Crystal record: Ba2Cu6In (P-3m1)

Ba2Cu6In was built from Sr2Ag6In (P-3m1) by replacing Sr by Ba, then replacing Ag by Cu.

How was it computed?
We optimised the atoms and lattice with plane-wave r2SCAN in VASP, keeping the symmetry. For comparison we relaxed it with the hybrid HSE06 (our DFT code) and PBEsol (VASP).

Computing times, on virtual CPUs of a shared AMD EPYC server
Method | k-points | One run
r2SCAN (VASP) | 6×6×5 | not given
PBEsol (VASP) | 6×6×5 | not given
r2SCAN+D4+SOC (our DFT code) | 6×6×5 | 60 s on 2 CPUs
TM (VASP) | 6×6×5 | not given
HISS (our DFT code) | 6×6×5 | 57 s on 6 CPUs
HSE06 (our DFT code) | 6×6×5 | 59 s on 6 CPUs
One run is the wall time to compute the 9-atom cell from scratch, at fixed geometry with those k-points, plus any analysis of its bands, orbitals and charges, which differs between methods.

A machine-learned potential finds that this structure, once disturbed, distorts and gains at least 57 meV per atom. Optical values are for the mean permittivity over polarisations, from direct transitions, broadened by 0.1 eV or more, and lack excitons, local fields and phonons. They have a k-mesh of their own (8×8×8), which can leave them a few per cent off. Free electrons have Gaussian fillings of 0.2 eV here, and an assumed damping of 0.1 eV. In tests on known metals, the reflectance of orange or red light was typically 5 points off, but up to 30 in coloured ones such as copper and gold. In tests on known crystals, the index and extinction at 193 nm were typically 0.1 off, and at times 0.6. HSE06 tends to make a metal's bands too wide and its moments too large, so a GGA is often nearer to measurement. The density of states is a broadened average over interpolated bands, and can be 20% or more from the value at the Fermi level itself.

Where are the atoms?
The crystal is trigonal (P-3m1). Its primitive cell in POSCAR format:
Ba2Cu6In
1.0
5.99 0 0
-2.995 5.1875 0
0 0 5.9136
Ba Cu In
2 6 1
Direct
0.3333 0.6667 0.1456
0.6667 0.3333 0.8544
0.1891 0.8109 0.633
0.8109 0.1891 0.367
0.1891 0.3781 0.633
0.8109 0.6219 0.367
0.6219 0.8109 0.633
0.3781 0.1891 0.367
0 0 0

What is known of its stability?
At 0 K, PBEsol finds almost no stiffness against one strain. In r2SCAN it is unstable against its elements.

What does the calculation predict?
Formation energy (eV/atom): r2SCAN gives 0.071, HSE06 gives 0.027, PBEsol gives 0.076
Volume per atom (Å³): r2SCAN gives 20.42, HSE06 gives 21.22, PBEsol gives 19.52
Reflectance at 589 nm (%): r2SCAN gives 62.5, PBEsol gives 62.5
Refractive index at 589 nm: r2SCAN gives 2.14, PBEsol gives 2.16
Extinction coefficient at 193 nm: r2SCAN gives 1.40, PBEsol gives 1.53
Density of states at E_F (states/eV per atom): r2SCAN gives 0.48, HSE06 gives 0.39, PBEsol gives 0.52

It has no band gap in r2SCAN. It has none in HISS or HSE06 either.